BaMg2Bi2 (I4/mmm)

The starting structure is a calculated one from the Alexandria database (agm002931243).

How was it computed?
The geometry is from r2SCAN (our DFT code, 500 eV cutoff) under symmetry constraints. Values from PBEsol (our DFT code) follow a separate relaxation.

Computing times, on virtual CPUs of a shared AMD EPYC server
Method | k-points | One run
r2SCAN (our DFT code) | 5×5×5 | 20 s on 1 CPU
r2SCAN (VASP) | 5×5×5 | not given
PBEsol (our DFT code) | 5×5×5 | 13 s on 1 CPU
MVS (VASP) | 5×5×5 | not given
MS2 (VASP) | 5×5×5 | not given
HSE06 (VASP) | 3×3×3 | not given
sX-LDA (VASP) | 3×3×3 | not given
One run is the wall time to compute the 5-atom cell from scratch, at fixed geometry with those k-points, plus any analysis of its bands, orbitals and charges, which differs between methods.

Spin-orbit coupling is left out of the properties listed below, though the crystal holds Bi. For the thermal conductivity, force constants were fitted to randomly displaced supercells, with k-meshes of their own, for the phonons' Boltzmann equation with three-phonon, four-phonon and isotope scattering. The crystal is perfect, ordered and at its 0 K volume, and conduction and scattering by electrons are left out. With r2SCAN or PBEsol, half of about 90 measured crystals came within a fifth and nine in ten within a factor of 2, not counting the softest and most anharmonic, for which no value is given. Heat that tunnels between modes is added, by Wigner's formula. A random alloy can conduct several times less than an ordered one, and tens of times less if its masses differ widely. A learned potential lacks long-range dipole forces, and is typically 10 to 25% from DFT.

Where are the atoms?
The crystal is tetragonal (I4/mmm). Its primitive cell in POSCAR format:
BaMg2Bi2
1.0
0 -4.6549 0
-4.6549 0 0
2.3274 -2.3274 -7.5281
Mg Ba Bi
2 1 2
Direct
0.75 0.75 0.5
0.25 0.25 0.5
0 0 0
0.371 0.629 0.258
0.629 0.371 0.742

What is known of its stability?
At 0 K, r2SCAN finds no imaginary vibration at the zone centre.

What does the calculation predict?
Band gap (eV): r2SCAN gives 0.53, PBEsol gives 0.00
Formation energy (eV/atom): r2SCAN gives −0.764, PBEsol gives −0.631
Volume per atom (Å³): r2SCAN gives 32.62, PBEsol gives 31.47
Mean lattice thermal conductivity at 300 K (W/(m K)): r2SCAN gives 1.49

In r2SCAN the gap is indirect; the valence edge is mainly Bi p. MVS in the program VASP disagrees on the band gap, giving 0.86 eV. The cohesive energies that follow leave out zero-point motion and spin-orbit coupling. Auxiliary-field quantum Monte Carlo (AFQMC, in our DFT code with VASP) gives a cohesive energy of 2.82 ± 0.11 eV/atom at the r2SCAN geometry, while PBEsol gives 2.90, r2SCAN gives 2.78, Hartree-Fock gives 1.43 and the RPA on Hartree-Fock's orbitals gives 2.52.